Computed properties of Ti2TaGe (Fm-3m)

This crystal was derived from Ti2TaSn (Fm-3m) by replacing Sn by Ge.

We optimised the atoms and lattice with plane-wave r2SCAN in our DFT code, keeping the symmetry. For comparison we relaxed it with PBEsol (our DFT code).

Computing times, on virtual CPUs of a shared AMD EPYC server
Method | k-points | One run
r2SCAN (our DFT code) | 10×10×10 | 17 s on 1 CPU
PBEsol (our DFT code) | 10×10×10 | 13 s on 1 CPU
LAK (VASP) | 10×10×10 | not given
MS-B86bl (VASP) | 10×10×10 | not given
HSE06 (our DFT code) | 8×8×8 | 18 s on 4 CPUs
HSE12 (our DFT code) | 8×8×8 | 18 s on 4 CPUs
RPA@r2SCAN (VASP) | n/a | not given
PBEsol+DMFT (w2dynamics) | 16×16×16 | not given
One run is the wall time to compute the 4-atom cell from scratch, at fixed geometry with those k-points, plus any analysis of its bands, orbitals and charges, which differs between methods. The RPA's time for a cell covers about twenty starts of its program, on the primitive cell and several k-meshes, which count as one run. DMFT's k-points and times are for primitive cells, which can have fewer atoms, and one run covers its bands and all the iterations of its loop.

The plasma energy is the unscreened one, from the bands' slopes on the Fermi surface, which was sampled on a fine grid of its own, and not on the k-mesh. It is not the plasmon's energy, which is shifted by transitions between bands. Among metals that have been measured, Drude fits to optical data mostly come within 10% of such values for simple and noble metals. They are up to about 40% lower for transition metals and their compounds, and lower still for strongly correlated ones. Spin-orbit coupling can matter with Ta: in tests on metals with 5d elements, it lowered the plasma energy by 5% typically and 17% at most. The resistivity is only the part that phonons cause in a perfect, ordered crystal, by the Boltzmann equation with harmonic phonons and no thermal expansion. In tests, half of 74 compounds measured 1.1 to 2 times r2SCAN's value, or 1.2 to 2.1 times PBEsol's, in part from their defects. A quarter measured more, carbides often several times as much, and a few about a third less than was computed. Spin-orbit coupling is left out, and can matter with Ta: in tests with Ta, W, Re, Ir and Pt, leaving it out put the resistivity 4 to 36% low.

data_Ti2TaGe
_symmetry_space_group_name_H-M 'Fm-3m'
_symmetry_Int_Tables_number 225
_cell_length_a 6.353
_cell_length_b 6.353
_cell_length_c 6.353
_cell_angle_alpha 90
_cell_angle_beta 90
_cell_angle_gamma 90
loop_
_atom_site_label
_atom_site_fract_x
_atom_site_fract_y
_atom_site_fract_z
Ti1 0.25 0.25 0.25
Ge1 0 0 0.5
Ta1 0 0 0

Property | Method and value
Formation energy (eV/atom) | r2SCAN gives −0.274, PBEsol gives −0.311
Volume per atom (Å³) | r2SCAN gives 16.02, PBEsol gives 15.68
Resistivity from phonons at 300 K (mean over directions), in μΩ cm | r2SCAN gives 32.8, PBEsol gives 32.6
Drude plasma energy (mean over directions), in eV | r2SCAN gives 4.05, PBEsol gives 4.01

It has no band gap in r2SCAN, and the states at the Fermi level are mainly Ti d and Ta d. It has none in HSE06 or HSE12 either. Dynamical mean-field theory (PBEsol+DMFT in w2dynamics; U = 3.7 eV and J = 0.57 eV on Ti d) describes the paramagnet at 600 K. Such results depend on U and J. The paramagnet is a Fermi liquid. It has a mass enhancement of 1.1 and no large unscreened d moment.

At 0 K, r2SCAN finds no imaginary vibration in a supercell of 256 atoms. The RPA's numerical error is about 5 meV per atom in a crystal with a clear gap and 15 in one without, or at times three times that, so it doesn't resolve smaller differences. In RPA@r2SCAN (VASP), at the r2SCAN geometry, this crystal's formation energy from the elements is −0.247 eV/atom.